Relaxed structures: YMnNi4

In YMnNi4, one Y atom in 4 was replaced by Zr, La or Tb. All runs used one cell of 24 atoms, in which the atoms and the lattice relaxed.

YMnNi4 (F-43m), spin-polarized, relaxed in HSE06:
{"group": "F-43m", "cell": {"a": 6.937}, "sites": [["Mn", "4c", 0.25, 0.25, 0.25], ["Ni", "16e", 0.1235, 0.1235, 0.6235], ["Y", "4a", 0, 0, 0]]}

YMnNi4 (F-43m), spin-polarized, relaxed in HSE12:
{"group": "F-43m", "cell": {"a": 6.95}, "sites": [["Mn", "4c", 0.25, 0.25, 0.25], ["Ni", "16e", 0.1234, 0.1234, 0.6234], ["Y", "4a", 0, 0, 0]]}

Zr substituting for Y in YMnNi4 (F-43m), 1 in 4, spin-polarized, relaxed in r2SCAN:
{"group": "P-43m", "cell": {"a": 6.853}, "sites": [["Mn", "4e", 0.2461, 0.2461, 0.2461], ["Ni", "4e", 0.376, 0.376, 0.624], ["Ni", "12i", 0.1213, 0.1213, 0.6287], ["Y", "3c", 0, 0.5, 0.5], ["Zr", "1a", 0, 0, 0]]}

Zr substituting for Y in YMnNi4 (F-43m), 1 in 4, spin-polarized, relaxed in PBEsol:
{"group": "P-43m", "cell": {"a": 6.793}, "sites": [["Mn", "4e", 0.2456, 0.2456, 0.2456], ["Ni", "4e", 0.3758, 0.3758, 0.6242], ["Ni", "12i", 0.1217, 0.1217, 0.6285], ["Y", "3c", 0, 0.5, 0.5], ["Zr", "1a", 0, 0, 0]]}

Zr substituting for Y in YMnNi4 (F-43m), 1 in 4, spin-polarized, relaxed in r2SCAN+rVV10:
{"group": "P-43m", "cell": {"a": 6.827}, "sites": [["Mn", "4e", 0.2464, 0.2464, 0.2464], ["Ni", "4e", 0.376, 0.376, 0.624], ["Ni", "12i", 0.1214, 0.1214, 0.6285], ["Y", "3c", 0, 0.5, 0.5], ["Zr", "1a", 0, 0, 0]]}

Zr substituting for Y in YMnNi4 (F-43m), 1 in 4, spin-polarized, relaxed in HSE06:
{"group": "P-43m", "cell": {"a": 6.902}, "sites": [["Mn", "4e", 0.246, 0.246, 0.246], ["Ni", "4e", 0.3762, 0.3762, 0.6238], ["Ni", "12i", 0.121, 0.121, 0.629], ["Y", "3c", 0, 0.5, 0.5], ["Zr", "1a", 0, 0, 0]]}

Zr substituting for Y in YMnNi4 (F-43m), 1 in 4, spin-polarized, relaxed in HSE12:
{"group": "P-43m", "cell": {"a": 6.922}, "sites": [["Mn", "4e", 0.2445, 0.2445, 0.2445], ["Ni", "4e", 0.3769, 0.3769, 0.6231], ["Ni", "12i", 0.1207, 0.1207, 0.6299], ["Y", "3c", 0, 0.5, 0.5], ["Zr", "1a", 0, 0, 0]]}

La substituting for Y in YMnNi4 (F-43m), 1 in 4, spin-polarized, relaxed in r2SCAN:
{"group": "P-43m", "cell": {"a": 6.922}, "sites": [["La", "1a", 0, 0, 0], ["Mn", "4e", 0.2555, 0.2555, 0.2555], ["Ni", "4e", 0.3765, 0.3765, 0.6235], ["Ni", "12i", 0.1258, 0.1258, 0.6196], ["Y", "3c", 0, 0.5, 0.5]]}

La substituting for Y in YMnNi4 (F-43m), 1 in 4, spin-polarized, relaxed in PBEsol:
{"group": "P-43m", "cell": {"a": 6.858}, "sites": [["La", "1a", 0, 0, 0], ["Mn", "4e", 0.2551, 0.2551, 0.2551], ["Ni", "4e", 0.3763, 0.3763, 0.6237], ["Ni", "12i", 0.1257, 0.1257, 0.6203], ["Y", "3c", 0, 0.5, 0.5]]}

La substituting for Y in YMnNi4 (F-43m), 1 in 4, spin-polarized, relaxed in r2SCAN+rVV10:
{"group": "P-43m", "cell": {"a": 6.895}, "sites": [["La", "1a", 0, 0, 0], ["Mn", "4e", 0.2551, 0.2551, 0.2551], ["Ni", "4e", 0.3764, 0.3764, 0.6236], ["Ni", "12i", 0.1257, 0.1257, 0.6198], ["Y", "3c", 0, 0.5, 0.5]]}

La substituting for Y in YMnNi4 (F-43m), 1 in 4, spin-polarized, relaxed in HSE06:
{"group": "P-43m", "cell": {"a": 6.975}, "sites": [["La", "1a", 0, 0, 0], ["Mn", "4e", 0.256, 0.256, 0.256], ["Ni", "4e", 0.3765, 0.3765, 0.6235], ["Ni", "12i", 0.1255, 0.1255, 0.6194], ["Y", "3c", 0, 0.5, 0.5]]}

La substituting for Y in YMnNi4 (F-43m), 1 in 4, spin-polarized, relaxed in HSE12:
{"group": "P-43m", "cell": {"a": 6.991}, "sites": [["La", "1a", 0, 0, 0], ["Mn", "4e", 0.2568, 0.2568, 0.2568], ["Ni", "4e", 0.3764, 0.3764, 0.6236], ["Ni", "12i", 0.1255, 0.1255, 0.6189], ["Y", "3c", 0, 0.5, 0.5]]}
